Computed properties of MnFeP2Te6 (R3)

The starting structure is that of MnPSe3 (R-3), with half of the Mn replaced by Fe and Se replaced by Te in one ordered arrangement.

We optimised the atoms and lattice with plane-wave rVV10 in our DFT code, keeping the symmetry. We then ran r2SCAN+rVV10 (our DFT code) on the result.

Computing times, on virtual CPUs of a shared Intel Xeon (Granite Rapids) server
Method | k-points | One run
rVV10 (our DFT code) | 6×6×6 | 1.8 min on 12 CPUs
r2SCAN+rVV10 (our DFT code) | 6×6×6 | 8.6 min on 2 CPUs
One run is the wall time to compute the 10-atom cell from scratch, at fixed geometry with those k-points, plus any analysis of its bands, orbitals and charges, which differs between methods.

The density of states is a broadened average over interpolated bands, and can be 20% or more from the value at the Fermi level itself. Bulk MnFeP2Te6 was computed with parallel spins. At its relaxed geometry under rVV10, one antiparallel start ends within 15 meV per magnetic atom, so the true order is left open. The geometry comes from the rVV10 functional, which tends to make lattice constants too large, by up to about 3%.

Spin moment per atom (μB): r2SCAN+rVV10 gives 0.53
Density of states at E_F (states/eV per atom): r2SCAN+rVV10 gives 0.73

Local-orbital LDA in the program CP2K has no result, as it didn't converge within the allowed steps. The hybrid HSEsol in our DFT code has no result, as its electronic state failed the program's own checks.

In rVV10 it is unstable against its elements.

The crystal is trigonal (R3). Its primitive cell in extended XYZ format, in Å:
10
Lattice="3.504 2.023 6.1089 -3.504 2.023 6.1089 0 -4.0461 6.1089" pbc="T T T"
P 0 0 10.261
P 0 0 8.045
Mn 0 0 3.026
Fe 0 0 15.313
Te -1.275 2.367 7.648
Te -1.412 -2.287 7.648
Te 2.687 -0.079 7.648
Te 1.384 -2.303 10.681
Te 1.303 2.35 10.681
Te -2.687 -0.047 10.681